Computed properties of Sn2HfF8 (C2/m)

The starting structure is a calculated one from the Alexandria database (agm005869689).

Method
rev-vdW-DF2: plane-wave DFT (VASP), gave the structure
G0W0@HSE06: many-body GW (VASP), at the rev-vdW-DF2 geometry
SCAN+rVV10: meta-GGA DFT (VASP), relaxed for itself

Computing times, on virtual CPUs of a shared Intel Xeon server
Method | k-points | One run
rev-vdW-DF2 (VASP) | 4×4×5 | 4.1 min on 16 CPUs
SCAN+rVV10 (VASP) | 4×4×5 | 4.2 min on 16 CPUs
HSE06 (VASP) | 2×2×3 | 3 min on 12 CPUs
DSH (VASP) | 2×2×3 | 2.4 min on 12 CPUs
G0W0@HSE06 (VASP) | 2×2×3 | 20 min on 16 CPUs
evGW0@r2SCAN (VASP) | 2×2×3 | 11 min on 16 CPUs
G0W0+BSE (VASP) | 3×3×4 | 7.5 min on 16 CPUs
One run is the wall time to compute the 11-atom cell from scratch, at fixed geometry with those k-points, plus any analysis of its bands, orbitals and charges, which differs between methods. One run of DSH (VASP) leaves out the run for its permittivity. The time of a method with +BSE in its name includes its semilocal bands and screening, but not the run whose gap it borrows.

The G0W0@HSE06 k-mesh misses a band edge, which was reached by a step of 0.52 eV along the rev-vdW-DF2 bands. SCAN+rVV10 is the meta-GGA SCAN with nonlocal correlation for dispersion forces. SCAN+rVV10 typically makes a semiconductor's gap 0.8 eV too narrow.

Structure
The crystal is monoclinic (C2/m). Its primitive cell in extended XYZ format, in Å:
11
Lattice="1.8141 -6.1107 0.003 6.3743 -0.0035 0.003 -1.256 0.9379 4.8095" pbc="T T T"
F 0.076 -0.057 3.705
F 6.856 -5.12 1.11
F 3.194 -2.385 0.683
F 3.738 -2.791 4.133
F 3.33 -5.459 1.154
F 3.602 0.282 3.661
F 0.753 -3.534 3.661
F 6.18 -1.642 1.154
Sn 1.997 -1.491 3.314
Sn 4.935 -3.685 1.502
Hf 0 0 0

Hf has 6 F at 2.00 to 2.01 Å; Sn has 5 F at 2.18 to 2.43 Å.

Properties
Property | rev-vdW-DF2 | G0W0@HSE06 | SCAN+rVV10
Band gap (eV) | 3.93 | 6.87 | 4.32
Formation energy (eV/atom) | −3.075 | n/a | −3.165
Volume per atom (Å³) | 17.03 | n/a | 16.20
Harmonic-mean hole mass (m_e) | 1.13 | n/a | n/a

In rev-vdW-DF2 the gap is indirect; the valence edge is mainly F p and Sn s; the conduction edge is mainly Sn p. The self-consistent evGW0@r2SCAN in the program VASP gives a band gap of 6.74 eV. r2SCAN+rVV10 in the program VASP has no result, as it relaxes the parent to another structure. Excitons were added by the Bethe-Salpeter equation (G0W0+BSE, in VASP), on PBEsol bands moved rigidly to the gap of G0W0@HSE06. In tests, such excitons' binding energies lay up to 35% above those of published calculations. The ions are held still. In a polar crystal their screening weakens the real binding, at times severalfold if it is well under 1 eV. The equation's k-mesh and limited bands can put its refractive index 5% off, or 10% near the absorption edge. Too narrow a borrowed gap puts the excitons too low by as much, and an index too high. In G0W0+BSE, the lowest direct exciton's binding energy is 1.18 eV and the mean refractive index at 589 nm is 1.73. The binding energy counts from the smallest direct gap, and that exciton is dark or weak.